Relaxed structures: CoNi3Al4

The amount of Zn in CoNi3Al4 was varied, by putting it in place of one Al atom in cells of 48, 32 and 16 atoms. In each cell the atoms and the lattice relaxed.

CoNi3Al4 (Cmmm), spin-polarized, relaxed in PBEsol:
{"group": "Cmmm", "cell": {"a": 5.674, "b": 11.479, "c": 2.856}, "sites": [["Al", "8q", 0.2478, 0.1242, 0.5], ["Co", "2a", 0, 0, 0], ["Ni", "2b", 0, 0.5, 0], ["Ni", "4i", 0, 0.2502, 0]]}

CoNi3Al4 (Cmmm), spin-polarized, relaxed in r2SCAN (doubtful):
{"group": "Cmmm", "cell": {"a": 5.724, "b": 11.271, "c": 2.906}, "sites": [["Al", "8q", 0.2472, 0.1246, 0.5], ["Co", "2a", 0, 0, 0], ["Ni", "2b", 0, 0.5, 0], ["Ni", "4i", 0, 0.2521, 0]]}

Zn substituting for Al in CoNi3Al4 (Cmmm), 4.17% Zn, spin-polarized, relaxed in PBEsol:
48
Lattice="-5.6922 0.0008 5.685 2.8469 -5.7428 5.6851 2.8454 5.7421 5.6851" pbc="T T T"
Ni -2.844 -0.001 2.843
Co 0.003 0.001 2.842
Al -1.406 -1.428 4.263
Al 1.41 -1.429 4.264
Al -1.409 1.424 4.278
Al 1.409 1.423 4.264
Ni 0.002 -2.878 5.689
Co -5.689 0.003 5.688
Ni -2.854 -0.013 5.677
Co 0.01 -0.013 5.675
Ni 2.846 0.004 5.684
Ni 0.008 2.891 5.675
Ni 2.843 2.862 5.683
Al 1.44 -4.318 7.109
Al -4.285 -1.428 7.106
Al -1.407 -1.416 7.106
Al 1.413 -1.427 7.107
Al -4.268 1.426 7.107
Zn -1.421 1.438 7.106
Al 1.391 1.425 7.106
Al 1.439 4.318 7.106
Ni -2.846 -2.866 8.524
Ni 0.003 -2.879 8.528
Ni 2.849 -2.871 8.53
Ni -2.854 -0.014 8.536
Co 0.01 -0.011 8.536
Ni 2.845 0.005 8.524
Ni -2.86 2.882 8.543
Ni 0.01 2.89 8.537
Ni 2.843 2.862 8.524
Al -1.436 -4.318 9.947
Al -1.409 -1.426 9.949
Al 1.41 -1.423 9.946
Al 4.282 -1.422 9.95
Al -1.409 1.425 9.934
Al 4.283 1.425 9.949
Al 1.41 1.424 9.951
Al -1.437 4.319 9.951
Ni -2.842 -2.87 11.373
Ni -0.012 -2.863 11.356
Co -0.001 0.001 11.371
Ni 2.847 -0.002 11.374
Ni -0.001 2.874 11.37
Al -1.412 -1.423 12.791
Al 1.407 -1.434 12.792
Al -1.411 1.426 12.789
Al 1.41 1.425 12.792
Co -0.001 0 14.212

Zn substituting for Al in CoNi3Al4 (Cmmm), 4.17% Zn, spin-polarized, relaxed in r2SCAN (doubtful):
48
Lattice="-5.7012 0 5.8239 2.8564 -5.6353 5.8298 2.8564 5.6353 5.8298" pbc="T T T"
Ni -2.851 0 2.912
Co 0.001 0 2.911
Al -1.406 -1.404 4.37
Al 1.413 -1.405 4.37
Al -1.407 1.403 4.376
Al 1.413 1.401 4.371
Co 2.855 -5.633 5.831
Ni 0.005 -2.843 5.832
Ni 2.858 -2.796 5.833
Ni -2.86 -0.01 5.813
Co 0.013 -0.01 5.815
Ni 2.857 0.001 5.83
Ni 2.854 2.791 5.83
Ni 0.015 2.855 5.811
Al 1.449 -4.232 7.288
Al -4.291 -1.403 7.281
Al -1.405 -1.389 7.284
Al 1.416 -1.403 7.286
Al -4.278 1.402 7.282
Zn -1.411 1.412 7.284
Al 1.4 1.404 7.284
Al 1.446 4.231 7.286
Ni -2.847 -2.793 8.735
Ni 0.006 -2.843 8.742
Ni 2.86 -2.796 8.744
Ni 2.859 0.002 8.741
Ni 2.856 2.791 8.739
Ni -2.857 -0.011 8.752
Co 0.017 -0.008 8.754
Ni -2.857 2.803 8.758
Ni 0.019 2.854 8.758
Al -1.438 -4.232 10.196
Al -1.403 -1.404 10.199
Al 1.418 -1.402 10.198
Al 4.302 -1.402 10.201
Al -1.402 1.403 10.192
Al 1.419 1.403 10.203
Al 4.302 1.404 10.201
Al -1.436 4.233 10.201
Ni -0.004 -2.833 11.638
Co 0.01 -0.001 11.659
Ni 2.861 0 11.661
Ni 0.009 2.841 11.657
Al -1.4 -1.405 13.112
Al 1.418 -1.418 13.114
Al -1.402 1.403 13.11
Al 1.419 1.403 13.114
Co 0.01 0 14.569

Zn substituting for Al in CoNi3Al4 (Cmmm), 6.25% Zn, spin-polarized, relaxed in PBEsol:
32
Lattice="2.8443 -5.7566 2.839 2.8421 5.7555 2.839 -5.6829 0.0011 5.6745" pbc="T T T"
Co 0.001 0.002 0.002
Al 1.406 -1.431 1.423
Ni -2.84 0.002 2.838
Co 0.002 0.003 2.836
Ni 2.835 -0.013 2.848
Ni 0.002 2.875 2.84
Ni 2.829 2.886 2.855
Al 1.438 -4.327 4.258
Al -1.402 -1.429 4.255
Al 1.412 -1.43 4.258
Al -1.407 1.428 4.272
Al 1.41 1.427 4.259
Al 1.434 4.327 4.259
Ni -2.83 -2.858 5.685
Ni 0.003 -2.886 5.676
Ni -2.852 -0.016 5.665
Co 0.013 -0.011 5.666
Ni 2.847 0.005 5.678
Ni 0.011 2.893 5.668
Ni 2.845 2.868 5.679
Al -1.432 -4.329 7.094
Al -1.404 -1.416 7.093
Al 1.414 -1.43 7.093
Al -4.26 1.43 7.093
Zn -1.418 1.442 7.094
Al 1.394 1.428 7.097
Al -1.436 4.317 7.094
Ni -2.837 -2.876 8.511
Ni -0.012 -2.869 8.497
Co 0.014 -0.013 8.524
Al -1.406 -1.429 9.935
Al -1.403 1.429 9.918

Zn substituting for Al in CoNi3Al4 (Cmmm), 6.25% Zn, spin-polarized, relaxed in r2SCAN (doubtful):
32
Lattice="2.8569 -5.6403 2.9058 2.8567 5.6401 2.9057 -5.7163 0 5.8142" pbc="T T T"
Co 0 0 0.002
Al 1.411 -1.403 1.455
Al 1.422 1.403 1.453
Ni -2.858 0.001 2.908
Co -0.002 0.002 2.904
Ni 2.846 -0.01 2.918
Ni 2.846 2.804 2.923
Al 1.445 -4.236 4.359
Al -1.413 -1.405 4.358
Al 1.411 -1.405 4.358
Al -1.414 1.404 4.366
Al 1.41 1.403 4.358
Al 1.444 4.236 4.359
Ni -2.845 -2.782 5.83
Ni -0.003 -2.848 5.812
Ni 2.856 -2.798 5.811
Ni -2.87 -0.011 5.801
Co 0.009 -0.009 5.801
Ni 2.857 0.002 5.811
Ni 2.855 2.792 5.812
Ni 0.01 2.857 5.798
Al -1.447 -4.238 7.268
Al -1.413 -1.39 7.267
Al 1.411 -1.404 7.263
Zn -1.418 1.412 7.267
Al 1.397 1.404 7.266
Al -1.448 4.223 7.268
Ni -2.857 -2.797 8.719
Ni -0.013 -2.836 8.703
Co 0.01 -0.011 8.731
Al -1.413 -1.406 10.175
Al -1.412 1.403 10.166

Zn substituting for Al in CoNi3Al4 (Cmmm), 12.5% Zn, spin-polarized, relaxed in PBEsol:
16
Lattice="0 0 -5.709 -5.6899 0.002 0 -2.847 5.7125 0" pbc="T T T"
Al -4.284 1.42 -4.282
Zn -1.419 1.431 -4.282
Al -7.129 4.281 -4.282
Al -4.253 4.307 -4.282
Ni -5.679 2.872 -2.847
Ni -2.859 2.856 -2.843
Co -8.525 5.707 -2.848
Ni -5.699 5.704 -2.849
Al -4.281 1.417 -1.427
Al -1.408 1.418 -1.427
Al -7.126 4.297 -1.427
Al -4.254 4.294 -1.427
Ni -5.679 2.872 -0.008
Ni -2.859 2.856 -0.012
Co -8.525 5.707 -0.007
Ni -5.699 5.704 -0.005

Zn substituting for Al in CoNi3Al4 (Cmmm), 12.5% Zn, spin-polarized, relaxed in r2SCAN (doubtful):
16
Lattice="0 0 -5.8183 -5.7001 0.0002 0 -2.8503 5.6444 0" pbc="T T T"
Al -4.295 1.404 -4.364
Zn -1.413 1.413 -4.364
Al -7.143 4.227 -4.364
Al -4.257 4.251 -4.364
Ni -2.861 2.802 -2.896
Ni -5.687 2.858 -2.898
Co -8.541 5.636 -2.902
Ni -5.71 5.636 -2.901
Al -4.292 1.402 -1.455
Al -1.407 1.404 -1.455
Al -7.142 4.242 -1.455
Al -4.257 4.239 -1.455
Ni -2.861 2.802 -0.013
Ni -5.687 2.858 -0.011
Co -8.541 5.636 -0.007
Ni -5.71 5.636 -0.008
